Relaxed structures: CdZnSe2

Biaxial strain was applied to CdZnSe2 in the (0001) plane. Positive strain is tensile. Indices refer to the conventional cell of the ordered crystal (P63mc). The atoms and the rest of the lattice relaxed, so that the only stress is the imposed one.

CdZnSe2 (P63mc), -3% biaxial strain in the (0001) plane, relaxed in PBEsol (VASP):
{"group": "P6_3mc", "cell": {"a": 4.006, "c": 13.979}, "sites": [["Cd", "2a", 0, 0, 0.0063], ["Se", "2a", 0, 0, 0.1929], ["Se", "2b", "1/3", "2/3", 0.4247], ["Zn", "2b", "1/3", "2/3", 0.2511]]}

CdZnSe2 (P63mc), -1.5% biaxial strain in the (0001) plane, relaxed in PBEsol (VASP):
{"group": "P6_3mc", "cell": {"a": 4.068, "c": 13.823}, "sites": [["Cd", "2a", 0, 0, 0.0048], ["Se", "2a", 0, 0, 0.194], ["Se", "2b", "1/3", "2/3", 0.4262], ["Zn", "2b", "1/3", "2/3", 0.25]]}

CdZnSe2 (P63mc), +1.5% biaxial strain in the (0001) plane, relaxed in PBEsol (VASP):
{"group": "P6_3mc", "cell": {"a": 4.192, "c": 13.519}, "sites": [["Cd", "2a", 0, 0, 0.0015], ["Se", "2a", 0, 0, 0.1961], ["Se", "2b", "1/3", "2/3", 0.4291], ["Zn", "2b", "1/3", "2/3", 0.2483]]}

CdZnSe2 (P63mc), +3% biaxial strain in the (0001) plane, relaxed in PBEsol (VASP):
{"group": "P6_3mc", "cell": {"a": 4.253, "c": 13.373}, "sites": [["Cd", "2a", 0, 0, 0.4999], ["Se", "2a", 0, 0, 0.1969], ["Se", "2b", "1/3", "2/3", 0.4306], ["Zn", "2b", "1/3", "2/3", 0.2476]]}

CdZnSe2 (P63mc), +3% biaxial strain in the (0001) plane, relaxed in r2SCAN (GPAW):
{"group": "P6_3mc", "cell": {"a": 4.271, "c": 13.458}, "sites": [["Cd", "2a", 0, 0, 0.4997], ["Se", "2a", 0, 0, 0.1967], ["Se", "2b", "1/3", "2/3", 0.4303], ["Zn", "2b", "1/3", "2/3", 0.2483]]}

CdZnSe2 (P63mc), +3% biaxial strain in the (0001) plane, other dimensions held, relaxed in PBEsol (VASP):
{"group": "P6_3mc", "cell": {"a": 4.253, "c": 13.669}, "sites": [["Cd", "2a", 0, 0, 0.0008], ["Se", "2a", 0, 0, 0.1957], ["Se", "2b", "1/3", "2/3", 0.4296], ["Zn", "2b", "1/3", "2/3", 0.2489]]}
